Relaxed structures: Rh3CoAl4

In Rh3CoAl4, a fraction x of the Co atoms was replaced by Ni. Every composition used one cell of 16 atoms with 2 of these sites, and the atoms and the lattice relaxed.

Rh3CoAl4 (P4/mmm), spin-polarized, relaxed in r2SCAN (VASP):
{"group": "P4/mmm", "cell": {"a": 2.953, "c": 11.715}, "sites": [["Al", "2h", 0.5, 0.5, 0.1147], ["Al", "2h", 0.5, 0.5, 0.3713], ["Co", "1a", 0, 0, 0], ["Rh", "1b", 0, 0, 0.5], ["Rh", "2g", 0, 0, 0.2449]]}

Rh6CoNiAl8 (I4/mmm), relaxed in PBEsol (VASP):
{"group": "I4/mmm", "cell": {"a": 4.18, "c": 23.343}, "sites": [["Al", "8g", 0, 0.5, 0.0578], ["Al", "8g", 0, 0.5, 0.1858], ["Co", "2b", 0, 0, 0.5], ["Ni", "2a", 0, 0, 0], ["Rh", "4e", 0, 0, 0.1225], ["Rh", "4e", 0, 0, 0.2503], ["Rh", "4e", 0, 0, 0.3781]]}

Rh3NiAl4 (P4/mmm), relaxed in PBEsol (VASP):
{"group": "P4/mmm", "cell": {"a": 2.952, "c": 11.756}, "sites": [["Al", "2h", 0.5, 0.5, 0.1167], ["Al", "2h", 0.5, 0.5, 0.3718], ["Ni", "1a", 0, 0, 0], ["Rh", "1b", 0, 0, 0.5], ["Rh", "2g", 0, 0, 0.2446]]}
